Orthorhombic InSbSe3 from first principles

The starting structure is a calculated one from the Alexandria database (agm003713441).

Method
Structure relaxed by HSE06+D3 in the program VASP. Relaxed separately: r2SCAN+D3(BJ) (VASP) and the machine-learned potential SevenNet-l3i5+D3(BJ).

Computing times, on virtual CPUs of a shared Intel Xeon server
Method | k-points | One run
HSE06+D3 (VASP) | 4×3×4 | 28 min on 16 CPUs
r2SCAN+D3(BJ) (VASP) | 7×4×7 | 6.2 min on 2 CPUs
LAK (VASP) | 7×4×7 | 5.7 min on 4 CPUs
MGGAC (VASP) | 7×4×7 | 2.7 min on 4 CPUs
PBEsol0 (VASP) | 4×2×4 | 7.2 min on 16 CPUs
SevenNet-l3i5+D3(BJ) | n/a | under 1 s on 1 CPU
One run is the wall time to compute the 10-atom cell from scratch, at fixed geometry with those k-points, plus any analysis of its bands, orbitals and charges, which differs between methods. Semilocal runs correct the energies, forces and stresses of HSE06+D3 (VASP) for a coarse k-mesh, and a single run's time leaves them out.

Spin-orbit coupling is left out of the properties listed below, though the crystal holds Sb. HSE06+D3 (VASP): In tests on layered crystals, this functional mostly had a layer's own lattice within 1%, but put the layers 2 to 3% too far apart. The HSE06+D3 k-mesh is coarse, which can put its gap about 0.05 eV off.

Structure
The crystal is orthorhombic (Cmc21). Its primitive cell in extended XYZ format, in Å:
10
Lattice="3.9289 0 0 0 0 6.8442 1.9644 -9.986 0" pbc="T T T"
Se 1.964 -8.434 1.168
Se 3.929 -1.552 4.59
Se 1.964 -4.883 5.861
Se 3.929 -5.103 2.439
Se 1.964 -1.704 1.144
Se 3.929 -8.282 4.566
In 1.964 -6.832 3.423
In 3.929 -3.154 0.001
Sb 1.964 -3.024 3.47
Sb 3.929 -6.962 0.047

In has 6 Se at 2.70 to 3.12 Å; Sb has 6 Se at 2.67 to 3.04 Å.

Stability
At 0 K, SevenNet-l3i5+D3(BJ) finds it unstable against strain.

Properties
Property | HSE06+D3 | r2SCAN+D3(BJ) | SevenNet-l3i5+D3(BJ)
Band gap (eV) | 0.79 | 0.46 | n/a
Formation energy (eV/atom) | n/a | −0.473 | −0.372
Volume per atom (Å³) | 26.85 | 26.67 | 26.30
Harmonic-mean electron mass (m_e) | n/a | 0.275 | n/a
Harmonic-mean hole mass (m_e) | n/a | 0.44 | n/a

In HSE06+D3 the gap is indirect. The hybrid PBEsol0 in the program VASP disagrees on the band gap, giving 1.28 eV. Rev-vdW-DF2 in the program VASP disagrees on the band gap, giving 0.20 eV.